Computed properties of SrSn2 (P6/mmm)

This crystal was modelled from SrGa2 (P6/mmm) by replacing Ga by Sn.

How was it computed?
Structure relaxed by r2SCAN in the program VASP. Relaxed separately: PBEsol (VASP), the machine-learned potential PET-MAD-S 1.6 and PBEsol+D3(BJ) (GPAW).

Computing times, on virtual CPUs of a shared Intel Xeon server
Method | k-points | One run
r2SCAN (VASP) | 9×9×7 | not given
r2SCAN (GPAW) | 9×9×7 | 2.5 min on 2 CPUs
PBEsol (VASP) | 9×9×7 | not given
PBEsol+D3(BJ) (GPAW) | 9×9×7 | 49 s on 2 CPUs
SCAN (GPAW) | 9×9×7 | 2.6 min on 2 CPUs
PET-MAD-S 1.6 | n/a | under 1 s on 1 CPU
One run is the wall time to compute the 3-atom cell from scratch, at fixed geometry with those k-points, plus any analysis of its bands, orbitals and charges, which differs between methods.

The cell's proportions changed by 23% as it relaxed. A machine-learned potential finds that this structure, once disturbed, distorts and gains at least 77 meV per atom. The Fermi velocity is from interpolated bands, which at times puts it 10 to 20% too low. The density of states is a broadened average over interpolated bands, and can be 20% or more from the value at the Fermi level itself.

What does the calculation predict?
Property | r2SCAN | PBEsol | PET-MAD-S 1.6 | PBEsol+D3(BJ)
Formation energy (eV/atom) | −0.470 | −0.471 | −0.475 | −0.536
Volume per atom (Å³) | 33.13 | 31.85 | 32.68 | 29.84
Density of states at E_F (states/eV per atom) | 0.45 | 0.48 | n/a | 0.48
Highest phonon at Γ (cm⁻¹) | n/a | 152 | 150 | 159
Mean Fermi velocity (10⁵ m/s) | 7.2 | 6.9 | n/a | 6.7

It has no band gap in r2SCAN, and the states at the Fermi level are mainly Sn p and Sn s.

What is known of its stability?
At 0 K, r2SCAN finds it unstable against strain.

Where are the atoms?
data_SrSn2
_symmetry_space_group_name_H-M 'P6/mmm'
_symmetry_Int_Tables_number 191
_cell_length_a 5.019
_cell_length_b 5.019
_cell_length_c 4.556
_cell_angle_alpha 90
_cell_angle_beta 90
_cell_angle_gamma 120
loop_
_atom_site_label
_atom_site_fract_x
_atom_site_fract_y
_atom_site_fract_z
Sn1 0.3333 0.6667 0.5
Sr1 0 0 0